Relaxed structures: CaCo2P2

The outermost plane of Ca on both faces of a (100) film of CaCo2P2 was replaced by Mg, Sr or Ba. The film has 20 atoms in its cell. They relaxed, at the in-plane lattice that an earlier step gave it.

A (100) film of CaCo2P2, about 8 Å thick (on the ordered crystal's own axes), relaxed in PBEsol:
20
Lattice="3.8437 0 0 0 9.1222 0 0 0 18.7647" pbc="T T F"
P 0 4.559 6.318
Ca 1.922 2.292 6.407
Co 1.922 5.636 6.423
P 1.922 8.002 6.58
Co 0 8.964 6.87
Co 0 3.521 8.372
P 1.922 4.593 8.36
Ca 0 6.706 8.393
Co 1.922 0.027 8.509
P 0 1.275 8.468
P 1.922 7.848 10.296
Co 0 9.095 10.256
Ca 1.922 2.417 10.372
P 0 4.529 10.405
Co 1.922 5.602 10.392
Co 1.922 0.158 11.894
P 0 1.12 12.185
Co 0 3.486 12.341
P 1.922 4.564 12.446
Ca 0 6.83 12.358

A (100) film of CaCo2P2, about 8 Å thick (on the ordered crystal's own axes), relaxed in r2SCAN:
20
Lattice="3.8437 0 0 0 9.1222 0 0 0 18.7647" pbc="T T F"
P 0 4.509 6.234
Ca 1.922 2.272 6.335
Co 1.922 5.606 6.393
P 1.922 8.037 6.53
Co 0 8.976 6.852
P 1.922 4.588 8.339
Co 0 3.523 8.364
Ca 0 6.703 8.363
Co 1.922 0.026 8.502
P 0 1.269 8.463
P 1.922 7.853 10.302
Co 0 9.097 10.263
Ca 1.922 2.419 10.402
P 0 4.534 10.426
Co 1.922 5.599 10.4
Co 1.922 0.146 11.912
P 0 1.085 12.235
Co 0 3.516 12.372
Ca 0 6.851 12.43
P 1.922 4.614 12.531

A (100) film of CaCo2P2, about 8 Å thick (on the ordered crystal's own axes), with Mg for the outermost Ca, relaxed in PBEsol:
20
Lattice="3.8437 0 0 0 9.1222 0 0 0 19.128" pbc="T T F"
P 0 4.592 6.547
Co 1.922 5.636 6.584
P 1.922 7.979 6.776
Mg 1.922 2.321 7.008
Co 0 9.041 7.009
Co 0 3.519 8.521
P 1.922 4.61 8.557
Ca 0 6.725 8.568
Co 1.922 0.028 8.667
P 0 1.269 8.681
P 1.922 7.854 10.447
Co 0 9.094 10.461
Ca 1.922 2.397 10.56
P 0 4.512 10.571
Co 1.922 5.603 10.607
Co 1.922 0.081 12.12
Mg 0 6.801 12.12
P 0 1.143 12.352
Co 0 3.486 12.544
P 1.922 4.531 12.581

A (100) film of CaCo2P2, about 8 Å thick (on the ordered crystal's own axes), with Mg for the outermost Ca, relaxed in r2SCAN:
20
Lattice="3.8437 0 0 0 9.1222 0 0 0 19.128" pbc="T T F"
P 0 4.512 6.468
Co 1.922 5.572 6.558
P 1.922 7.989 6.737
Mg 1.922 2.36 6.989
Co 0 9.05 6.991
Co 0 3.518 8.53
P 1.922 4.601 8.545
Ca 0 6.716 8.526
Co 1.922 0.026 8.655
P 0 1.269 8.675
P 1.922 7.854 10.453
Co 0 9.096 10.473
Ca 1.922 2.407 10.602
P 0 4.521 10.583
Co 1.922 5.604 10.598
Co 1.922 0.073 12.137
Mg 0 6.762 12.139
P 0 1.133 12.391
Co 0 3.55 12.57
P 1.922 4.61 12.66

A (100) film of CaCo2P2, about 8 Å thick (on the ordered crystal's own axes), with Sr for the outermost Ca, relaxed in PBEsol:
20
Lattice="3.8437 0 0 0 9.1222 0 0 0 19.128" pbc="T T F"
Sr 1.922 2.224 6.353
P 0 4.599 6.495
Co 1.922 5.671 6.616
P 1.922 8.003 6.761
Co 0 8.939 7.064
Co 0 3.526 8.543
P 1.922 4.594 8.538
P 0 1.272 8.638
Ca 0 6.706 8.597
Co 1.922 0.025 8.699
Co 0 9.097 10.429
Ca 1.922 2.417 10.531
P 1.922 7.85 10.49
P 0 4.528 10.59
Co 1.922 5.596 10.585
Co 1.922 0.184 12.064
P 0 1.119 12.368
Co 0 3.451 12.513
P 1.922 4.523 12.633
Sr 0 6.898 12.775

A (100) film of CaCo2P2, about 8 Å thick (on the ordered crystal's own axes), with Sr for the outermost Ca, relaxed in r2SCAN:
20
Lattice="3.8437 0 0 0 9.1222 0 0 0 19.128" pbc="T T F"
Sr 1.922 2.203 6.27
P 0 4.567 6.411
Co 1.922 5.651 6.587
P 1.922 8.023 6.716
Co 0 8.941 7.043
Co 0 3.532 8.527
P 1.922 4.592 8.52
P 0 1.262 8.626
Ca 0 6.703 8.58
Co 1.922 0.021 8.69
Co 0 9.101 10.438
Ca 1.922 2.419 10.548
P 1.922 7.86 10.502
P 0 4.53 10.608
Co 1.922 5.591 10.601
Co 1.922 0.181 12.085
P 0 1.099 12.412
Co 0 3.471 12.541
P 1.922 4.555 12.717
Sr 0 6.919 12.859

A (100) film of CaCo2P2, about 8 Å thick (on the ordered crystal's own axes), with Ba for the outermost Ca, relaxed in PBEsol:
20
Lattice="3.8437 0 0 0 9.1222 0 0 0 19.128" pbc="T T F"
Ba 1.922 2.171 6.114
P 0 4.631 6.505
Co 1.922 5.686 6.636
P 1.922 7.979 6.772
Co 0 8.911 7.067
Co 0 3.526 8.527
P 1.922 4.593 8.548
P 0 1.264 8.618
Ca 0 6.71 8.624
Co 1.922 0.02 8.703
Co 0 9.102 10.425
Ca 1.922 2.412 10.504
P 1.922 7.858 10.51
P 0 4.529 10.58
Co 1.922 5.597 10.601
Co 1.922 0.212 12.061
P 0 1.143 12.356
Co 0 3.437 12.492
P 1.922 4.491 12.623
Ba 0 6.951 13.014

A (100) film of CaCo2P2, about 8 Å thick (on the ordered crystal's own axes), with Ba for the outermost Ca, relaxed in r2SCAN:
20
Lattice="3.8437 0 0 0 9.1222 0 0 0 19.128" pbc="T T F"
Ba 1.922 2.147 6.009
P 0 4.614 6.423
Co 1.922 5.667 6.614
P 1.922 7.985 6.733
Co 0 8.907 7.044
Co 0 3.531 8.504
P 1.922 4.593 8.538
P 0 1.25 8.602
Ca 0 6.709 8.613
Co 1.922 0.014 8.692
Co 0 9.108 10.436
Ca 1.922 2.414 10.515
P 1.922 7.872 10.526
P 0 4.53 10.59
Co 1.922 5.591 10.624
Co 1.922 0.215 12.084
P 0 1.137 12.395
Co 0 3.455 12.514
P 1.922 4.509 12.705
Ba 0 6.975 13.12
